Relaxed structures: Cu2InGaO4

One point defect at a time was put into Cu2InGaO4: O vacancy (next to 1 Cu); In vacancy. The perfect cell has 32 atoms. Its lattice was held, and the atoms relaxed.

A neutral O vacancy (next to 1 Cu) in Cu2InGaO4 (P-3m1), 32-atom cell, relaxed in PBEsol (VASP):
{"group": "P3m1", "cell": {"a": 6.275, "c": 11.544}, "sites": [["Cu", "1b", "1/3", "2/3", 0.7671], ["Cu", "1c", "2/3", "1/3", 0.2516], ["Cu", "3d", 0.1757, 0.3515, 0.2588], ["Cu", "3d", 0.3158, 0.1579, 0.741], ["Ga", "1a", 0, 0, 0.4978], ["Ga", "3d", 0.0015, 0.5007, 0.5023], ["In", "1a", 0, 0, 0.0109], ["In", "3d", 0.0107, 0.5053, 0.9894], ["O", "1b", "1/3", "2/3", 0.5944], ["O", "1c", "2/3", "1/3", 0.089], ["O", "1c", "2/3", "1/3", 0.4148], ["O", "3d", 0.1689, 0.3379, 0.4186], ["O", "3d", 0.1708, 0.3416, 0.1], ["O", "3d", 0.3219, 0.1609, 0.8988], ["O", "3d", 0.3319, 0.166, 0.5826]]}
